Relaxed structures: CuO

Films of CuO with (101) faces were cut to different thicknesses. Each has the bulk's composition, and bare surfaces. The in-plane lattice was held at the bulk's, and all atoms relaxed.

The (101) surface of CuO (P42/mmc), 5.1 Å film, relaxed in PBEsol (VASP):
8
Lattice="5.8679 0 0 0 2.8973 0 0 0 16.7911" pbc="T T F"
O 0.429 1.449 6.653
Cu 1.566 0 7.014
Cu 4.602 1.449 7.294
O 2.757 1.449 7.38
O 4.698 1.449 9.411
Cu 2.853 1.449 9.498
Cu 0.021 0 9.777
O 1.158 1.449 10.138
